Relaxed structures: LiBi2

Films of LiBi2 with (010) faces were cut to different thicknesses. Each has the bulk's composition, and bare surfaces. The in-plane lattice was held at the bulk's, and all atoms relaxed.

The (010) surface of LiBi2 (Cmcm), 7.6 Å film, relaxed in PBEsol (VASP):
6
Lattice="4.6157 0 0 0 4.5517 0 0 0 18.462" pbc="T T F"
Bi 1.154 2.276 6.298
Li 3.462 0 6.522
Bi 1.154 0 8.385
Bi 3.462 2.276 10.077
Li 1.154 2.276 11.941
Bi 3.462 0 12.164

The (010) surface of LiBi2 (Cmcm), 15.3 Å film, relaxed in PBEsol (VASP):
12
Lattice="4.6157 0 0 0 4.5517 0 0 0 26.1074" pbc="T T F"
Bi 1.154 2.276 6.522
Li 3.462 0 6.64
Bi 1.154 0 8.701
Bi 3.462 2.276 9.608
Li 1.154 2.276 11.713
Bi 3.462 0 11.962
Bi 1.154 0 14.146
Li 3.462 2.276 14.394
Bi 1.154 2.276 16.5
Bi 3.462 0 17.406
Li 1.154 0 19.467
Bi 3.462 2.276 19.586

The (010) surface of LiBi2 (Cmcm), 22.9 Å film, relaxed in PBEsol (VASP):
18
Lattice="4.6157 0 0 0 4.5517 0 0 0 33.7527" pbc="T T F"
Bi 1.154 2.276 6.296
Li 3.462 0 6.424
Bi 1.154 0 8.425
Bi 3.462 2.276 9.667
Li 1.154 2.276 11.823
Bi 3.462 0 11.881
Bi 1.154 0 14.074
Li 3.462 2.276 14.466
Bi 3.462 0 16.704
Bi 1.154 2.276 17.048
Li 1.154 0 19.287
Bi 3.462 2.276 19.679
Li 3.462 0 21.93
Bi 1.154 2.276 21.871
Bi 1.154 0 24.086
Bi 3.462 2.276 25.328
Li 1.154 2.276 27.329
Bi 3.462 0 27.457
